Relaxed structures: YGaN2

Biaxial strain was applied to YGaN2 in the (0001) plane. Positive strain is tensile. The atoms and the rest of the lattice relaxed, so that the only stress is the imposed one.

YGaN2 (P3m1), -2.4% biaxial strain in the (0001) plane, relaxed in PBEsol:
{"group": "P3m1", "cell": {"a": 3.435, "c": 5.593}, "sites": [["Ga", "1a", 0, 0, 0.0042], ["N", "1a", 0, 0, 0.3473], ["N", "1b", "1/3", "2/3", 0.9054], ["Y", "1b", "1/3", "2/3", 0.4931]]}

YGaN2 (P3m1), -1.2% biaxial strain in the (0001) plane, relaxed in PBEsol:
{"group": "P3m1", "cell": {"a": 3.478, "c": 5.524}, "sites": [["Ga", "1a", 0, 0, 0.0032], ["N", "1a", 0, 0, 0.3502], ["N", "1b", "1/3", "2/3", 0.9072], ["Y", "1b", "1/3", "2/3", 0.4895]]}

YGaN2 (P3m1), +1.2% biaxial strain in the (0001) plane, relaxed in PBEsol:
{"group": "P3m1", "cell": {"a": 3.562, "c": 5.37}, "sites": [["Ga", "1a", 0, 0, 0.0005], ["N", "1a", 0, 0, 0.3567], ["N", "1b", "1/3", "2/3", 0.9118], ["Y", "1b", "1/3", "2/3", 0.481]]}

YGaN2 (P3m1), +2.4% biaxial strain in the (0001) plane, relaxed in PBEsol:
{"group": "P3m1", "cell": {"a": 3.604, "c": 5.284}, "sites": [["Ga", "1a", 0, 0, 0.9986], ["N", "1a", 0, 0, 0.3604], ["N", "1b", "1/3", "2/3", 0.9148], ["Y", "1b", "1/3", "2/3", 0.4761]]}

YGaN2 (P3m1), +2.4% biaxial strain in the (0001) plane, other dimensions held, relaxed in PBEsol:
{"group": "P3m1", "cell": {"a": 3.604, "c": 5.45}, "sites": [["Ga", "1a", 0, 0, 0.003], ["N", "1a", 0, 0, 0.3568], ["N", "1b", "1/3", "2/3", 0.9096], ["Y", "1b", "1/3", "2/3", 0.4805]]}
